Sn3Ge7 (I-4m2)

The starting structure is that of Ge (Fd-3m), with 3/10 of the Ge replaced by Sn in one ordered arrangement.

Method
We optimised the atoms and lattice with plane-wave r2SCAN in VASP, keeping the symmetry. For comparison we relaxed it with the machine-learned potential PET-OMat-S.

Computing times, on virtual CPUs of a shared Intel Xeon server
Method | k-points | One run
r2SCAN (VASP) | 8×8×8 | 3.2 min on 8 CPUs
r2SCAN+rVV10 (VASP) | 8×8×8 | 7.1 min on 1 CPU
OFR2 (VASP) | 8×8×8 | 3.2 min on 8 CPUs
HSE06 (VASP) | 4×4×4 | 57 min on 16 CPUs
PET-OMat-S | n/a | under 1 s on 1 CPU
One run is the wall time to compute the 10-atom cell from scratch, at fixed geometry with those k-points, plus any analysis of its bands, orbitals and charges, which differs between methods.

The density of states is a broadened average over interpolated bands, and can be 20% or more from the value at the Fermi level itself.

Structure
The crystal is tetragonal (I-4m2). Its primitive cell in JSON:
{"lattice_angstrom": [[0.0, -4.1981, 0.0], [-4.1981, 0.0, 0.0], [2.0991, -2.0991, -14.9633]], "species": ["Ge", "Ge", "Ge", "Ge", "Ge", "Ge", "Ge", "Sn", "Sn", "Sn"], "fractional": [[0.5918, 0.4082, 0.8164], [0.0459, 0.4541, 0.9082], [0.0, 0.0, 0.0], [0.4541, 0.0459, 0.0918], [0.4082, 0.5918, 0.1836], [0.8624, 0.6376, 0.2752], [0.6376, 0.8624, 0.7248], [0.8098, 0.1902, 0.3804], [0.25, 0.25, 0.5], [0.1902, 0.8098, 0.6196]]}

Properties
Property | r2SCAN | PET-OMat-S
Formation energy (eV/atom) | 0.071 | 0.055
Volume per atom (Å³) | 26.37 | 27.60
Bulk modulus (GPa) | n/a | 48
Density of states at E_F (states/eV per atom) | 0.06 | n/a

It has no band gap in r2SCAN, and the states at the Fermi level are mainly Sn p and Ge p.

Stability
At 0 K, PET-OMat-S finds no imaginary vibration in a supercell of 40 atoms. In r2SCAN it is unstable against its elements.